Relaxed structures: Na3BN2

One point defect at a time was put into Na3BN2: Na vacancy (4-fold site); Na vacancy (11-fold site); B interstitial. The perfect cell has 24 atoms. Its lattice was held, and the atoms relaxed.

A neutral Na vacancy (4-fold site) in Na3BN2 (P21/c), 24-atom cell, spin-polarized, relaxed in PBE (VASP):
23
Lattice="-5.7332 0 0.0037 -2.862 0 -7.3697 0 -7.999 0" pbc="T T T"
Na -4.316 -7.753 -7.347
Na -4.538 -4.327 -6.439
N -3.107 -1.684 -6.437
B -7.808 -2.472 -6.042
N -6.792 -3.281 -5.672
N -5.936 -7.508 -5.37
Na -5.116 -1.693 -5.056
B -5.039 -6.596 -4.945
Na -2.519 -7.797 -4.726
N -4.101 -5.726 -4.514
Na -2.829 -3.815 -3.78
Na -5.8 -4.24 -3.623
Na -6.024 -7.957 -2.819
N -4.605 -2.276 -2.69
B -3.576 -1.446 -2.388
Na -3.393 -6.344 -2.296
N -2.565 -0.598 -2.069
N -1.808 -4.604 -1.605
B -0.785 -5.46 -1.359
Na -0.981 -2.358 -1.348
N -5.49 -6.294 -1.108
Na -4.097 -4.005 -0.733
Na -4.268 -0.087 -0.036

A neutral Na vacancy (11-fold site) in Na3BN2 (P21/c), 24-atom cell, spin-polarized, relaxed in PBE (VASP):
23
Lattice="-5.7332 0 0.0037 -2.862 0 -7.3697 0 -7.999 0" pbc="T T T"
Na -4.589 -4.247 -6.471
N -3.234 -2.045 -6.267
Na -7.703 -5.679 -5.992
B -7.83 -2.726 -6.027
N -6.737 -3.469 -5.738
N -6.151 -7.365 -5.162
Na -5.282 -1.623 -5.076
B -5.063 -6.592 -4.941
N -4.003 -5.795 -4.658
Na -2.647 -0.215 -4.732
Na -2.869 -3.696 -3.744
Na -5.768 -4.258 -3.622
N -4.719 -2.274 -2.708
Na -6.135 -7.783 -2.634
B -3.68 -1.443 -2.453
Na -3.269 -6.333 -2.402
N -2.632 -0.631 -2.208
N -1.729 -4.595 -1.66
B -0.654 -5.352 -1.319
Na -1.008 -2.217 -1.239
N -5.263 -6.047 -1.028
Na -3.997 -3.837 -0.913
Na -3.858 -0.017 -0.094

A neutral B interstitial in Na3BN2 (P21/c), 24-atom cell, spin-polarized, relaxed in PBE (VASP):
25
Lattice="-5.7332 0 0.0037 -2.862 0 -7.3697 0 -7.999 0" pbc="T T T"
Na -4.432 -7.929 -7.259
Na -7.099 -0.559 -7.336
Na -4.598 -4.314 -6.504
N -3.222 -1.981 -6.382
B -7.884 -2.738 -6.048
Na -7.541 -5.732 -5.813
N -6.796 -3.48 -5.733
N -6.005 -7.514 -5.3
Na -5.239 -1.772 -5.067
B -4.973 -6.677 -5.001
N -3.934 -5.86 -4.724
Na -2.6 -0.271 -4.659
Na -2.921 -3.731 -3.766
Na -5.7 -4.247 -3.656
Na -6.027 -0.016 -2.887
N -4.653 -2.141 -2.769
Na -3.196 -6.381 -2.42
B -3.582 -1.39 -2.429
N -2.51 -0.647 -2.065
N -5.177 -5.449 -1.691
N -1.922 -4.459 -1.737
B -0.879 -5.244 -1.444
Na -0.929 -2.345 -1.396
Na -3.937 -3.621 -0.931
B -5.531 -6.449 -0.822
